Relaxed structures: Cd3Zn4Te7

One point defect at a time was put into Cd3Zn4Te7: Cd vacancy (site 3 of 3); Te vacancy (site 2 of 7). The perfect cell has 42 atoms. Its lattice was held, and the atoms relaxed.

A neutral Cd vacancy (site 3 of 3) in Cd3Zn4Te7 (P1), 42-atom cell, relaxed in r2SCAN:
41
Lattice="-7.3794 -6.6621 0.0122 -7.3788 6.6614 0.0116 1.363 0.0006 -13.3538" pbc="T T T"
Te -8.582 -2.227 -12.882
Te -1.396 0.001 -12.856
Te -8.582 2.227 -12.882
Cd -4.003 -4.332 -12.371
Cd -4.003 4.331 -12.372
Te -4.716 -1.998 -10.945
Te -12.13 -0.001 -10.871
Te -4.716 1.998 -10.946
Zn -0.034 0.001 -10.621
Zn -7.31 -2.218 -10.529
Zn -7.31 2.219 -10.529
Te -8.078 -4.442 -9.218
Te -8.095 0 -9.212
Te -8.078 4.443 -9.219
Zn -3.334 -2.199 -8.721
Zn -3.333 2.199 -8.721
Zn -10.693 0 -8.643
Te -11.268 -2.236 -7.296
Te -3.864 0 -7.271
Te -11.268 2.236 -7.296
Cd -6.67 -4.436 -6.755
Cd -6.656 0 -6.77
Cd -6.669 4.436 -6.756
Te -7.29 -2.211 -5.121
Te 0.09 0 -5.137
Te -7.29 2.211 -5.122
Cd -10.086 -2.239 -4.703
Cd -2.712 0 -4.673
Cd -10.086 2.238 -4.703
Te -3.466 -2.227 -3.108
Te -10.819 0 -3.127
Te -3.466 2.227 -3.108
Zn -6.113 -2.141 -2.728
Zn -13.446 -0.001 -2.747
Zn -6.113 2.141 -2.728
Te -6.796 -4.433 -1.478
Te -6.796 4.433 -1.478
Te -6.706 0 -1.31
Zn -9.298 0 -0.918
Zn -9.391 -4.522 -0.832
Zn -9.391 4.522 -0.832

A neutral Cd vacancy (site 3 of 3) in Cd3Zn4Te7 (P1), 42-atom cell, relaxed in PBEsol:
41
Lattice="-7.3144 -6.6055 0.0115 -7.3134 6.6044 0.0105 1.3497 0.0011 -13.2293" pbc="T T T"
Te -8.513 -2.207 -12.762
Te -8.513 2.209 -12.762
Te -1.443 0.002 -12.722
Cd -3.974 -4.289 -12.245
Cd -3.973 4.288 -12.246
Te -4.656 -1.931 -10.886
Te -4.656 1.93 -10.886
Te -12.027 -0.001 -10.778
Zn -0.039 0.001 -10.524
Zn -7.228 -2.197 -10.435
Zn -7.228 2.198 -10.435
Te -8 -4.4 -9.134
Te -8.019 0 -9.129
Te -7.999 4.401 -9.135
Zn -3.306 -2.178 -8.658
Zn -3.306 2.179 -8.659
Zn -10.602 0 -8.564
Te -11.174 -2.224 -7.236
Te -3.83 0.001 -7.21
Te -11.174 2.224 -7.237
Cd -6.613 -4.395 -6.686
Cd -6.596 0 -6.709
Cd -6.612 4.395 -6.687
Te -7.227 -2.188 -5.068
Te 0.085 0.001 -5.087
Te -7.226 2.188 -5.068
Cd -9.998 -2.223 -4.67
Cd -9.998 2.222 -4.671
Cd -2.693 0 -4.632
Te -3.437 -2.209 -3.079
Te -10.715 0 -3.105
Te -3.437 2.209 -3.079
Zn -6.062 -2.118 -2.689
Zn -13.321 -0.001 -2.718
Zn -6.062 2.117 -2.69
Te -6.74 -4.396 -1.456
Te -6.739 4.395 -1.456
Te -6.621 0 -1.241
Zn -9.21 0 -0.91
Zn -9.317 -4.491 -0.817
Zn -9.316 4.49 -0.817

A neutral Te vacancy (site 2 of 7) in Cd3Zn4Te7 (P1), 42-atom cell, relaxed in r2SCAN:
41
Lattice="-7.3794 -6.6621 0.0122 -7.3788 6.6614 0.0116 1.363 0.0006 -13.3538" pbc="T T T"
Te -8.601 -2.216 -12.853
Te -1.188 0.001 -12.888
Te -8.601 2.217 -12.853
Cd -3.977 0 -12.46
Cd -4.03 -4.48 -12.42
Cd -4.029 4.481 -12.421
Te -4.783 -2.206 -10.855
Te -4.783 2.207 -10.855
Te -12.092 0 -10.738
Zn -7.436 -2.142 -10.455
Zn -0.004 0.001 -10.53
Zn -7.436 2.143 -10.455
Te -8.07 -4.436 -9.161
Te -8.07 4.436 -9.161
Te -7.895 0 -8.956
Zn -3.214 -2.713 -8.876
Zn -3.214 2.714 -8.877
Zn -10.537 0 -8.527
Te -11.306 -2.159 -7.154
Te -11.305 2.159 -7.154
Cd -6.741 -4.444 -6.613
Cd -5.712 0 -6.582
Cd -6.74 4.444 -6.613
Cd -3.248 0 -5.261
Te -7.254 -2.108 -5.173
Te -0.252 0 -5.164
Te -7.253 2.107 -5.174
Cd -10.006 -2.246 -4.581
Cd -10.006 2.245 -4.581
Te -3.453 -2.136 -3.179
Te -3.452 2.135 -3.18
Te -10.931 0 -3.13
Zn -13.61 0 -2.85
Zn -6.068 -2.245 -2.827
Zn -6.068 2.245 -2.827
Te -6.822 -4.44 -1.5
Te -6.822 0 -1.509
Te -6.821 4.439 -1.5
Zn -9.413 -4.436 -0.934
Zn -9.426 0 -0.913
Zn -9.413 4.435 -0.934

A neutral Te vacancy (site 2 of 7) in Cd3Zn4Te7 (P1), 42-atom cell, relaxed in PBEsol:
41
Lattice="-7.3144 -6.6055 0.0115 -7.3134 6.6044 0.0105 1.3497 0.0011 -13.2293" pbc="T T T"
Te -1.177 0.001 -12.769
Te -8.529 -2.198 -12.737
Te -8.529 2.199 -12.737
Cd -3.993 -4.441 -12.298
Cd -3.942 0 -12.344
Cd -3.993 4.441 -12.299
Te -4.746 -2.186 -10.761
Te -4.746 2.187 -10.762
Te -11.976 0 -10.633
Zn -7.374 -2.129 -10.356
Zn 0 0 -10.425
Zn -7.374 2.13 -10.356
Te -7.993 -4.4 -9.068
Te -7.993 4.4 -9.068
Te -7.809 0 -8.855
Zn -3.197 -2.668 -8.773
Zn -3.195 2.671 -8.775
Zn -10.438 -0.001 -8.438
Te -11.216 -2.136 -7.074
Te -11.216 2.135 -7.075
Cd -5.68 0 -6.558
Cd -6.687 -4.409 -6.544
Cd -6.687 4.409 -6.544
Cd -3.232 0.001 -5.229
Te -7.188 -2.075 -5.137
Te -0.274 0.001 -5.112
Te -7.187 2.075 -5.137
Cd -9.916 -2.227 -4.542
Cd -9.916 2.226 -4.543
Te -3.413 -2.103 -3.168
Te -3.413 2.104 -3.168
Te -10.833 0 -3.108
Zn -6.009 -2.225 -2.805
Zn -13.491 -0.001 -2.826
Zn -6.009 2.224 -2.805
Te -6.755 -4.399 -1.486
Te -6.756 0 -1.5
Te -6.754 4.398 -1.487
Zn -9.329 -4.399 -0.928
Zn -9.342 -0.001 -0.907
Zn -9.328 4.398 -0.929
